Relaxed structures: Sc5Co2

Films of Sc5Co2 were cut with (001) or (110) faces. Each has the bulk's composition, and bare surfaces. The in-plane lattice was held at the bulk's, and all atoms relaxed.

The (110) surface of Sc5Co2 (C2/c), 10.8 Å film, relaxed in r2SCAN:
28
Lattice="6.3784 0.0047 0 -0.8076 7.8747 0 0 0 23.5233" pbc="T T F"
Sc -0.049 5.016 6.886
Sc 3.82 2.803 7.436
Sc 1.854 7.38 7.716
Co 2.031 4.474 7.897
Sc 0.815 2.14 8.076
Co -0.352 7.318 8.413
Sc 4.086 5.697 8.833
Co 5.429 3.486 9.133
Sc 4.892 0.752 9.76
Sc 0.818 5.362 9.795
Sc 3.104 3.385 10.445
Sc 1.672 0.469 10.63
Co 2.734 6.649 10.923
Sc -0.16 2.879 11.672
Sc 4.918 6.144 11.851
Co 2.024 2.375 12.6
Sc 3.894 0.68 12.894
Sc 1.655 5.638 13.078
Sc 3.94 3.662 13.728
Sc 0.674 0.397 13.764
Co 5.707 5.542 14.391
Sc 0.672 3.327 14.69
Co 5.11 1.706 15.11
Sc 3.943 6.884 15.447
Co 2.727 4.549 15.626
Sc 2.904 1.644 15.808
Sc 0.938 6.221 16.087
Sc 4.807 4.008 16.637

The (110) surface of Sc5Co2 (C2/c), 10.8 Å film, relaxed in PBEsol:
28
Lattice="6.3474 0 0 -0.8094 7.7335 0 0 0 23.5233" pbc="T T F"
Sc -0.108 5.018 6.904
Sc 3.815 2.752 7.495
Sc 1.839 7.287 7.744
Co 2.021 4.457 7.827
Sc 0.814 2.187 8.124
Co -0.379 7.216 8.434
Sc 4.038 5.592 8.851
Co 5.36 3.405 9.26
Sc 4.867 0.759 9.785
Sc 0.805 5.252 9.763
Sc 3.071 3.342 10.5
Sc 1.652 0.485 10.626
Co 2.701 6.523 10.9
Sc -0.175 2.837 11.719
Sc 4.904 6.02 11.804
Co 2.028 2.334 12.623
Sc 3.886 0.639 12.898
Sc 1.657 5.515 13.023
Sc 0.671 0.365 13.738
Sc 3.924 3.606 13.76
Co 5.716 5.453 14.263
Sc 0.691 3.265 14.672
Co 5.107 1.642 15.089
Sc 3.915 6.671 15.4
Co 2.707 4.401 15.696
Sc 2.89 1.571 15.779
Sc 0.913 6.106 16.028
Sc 4.837 3.84 16.619
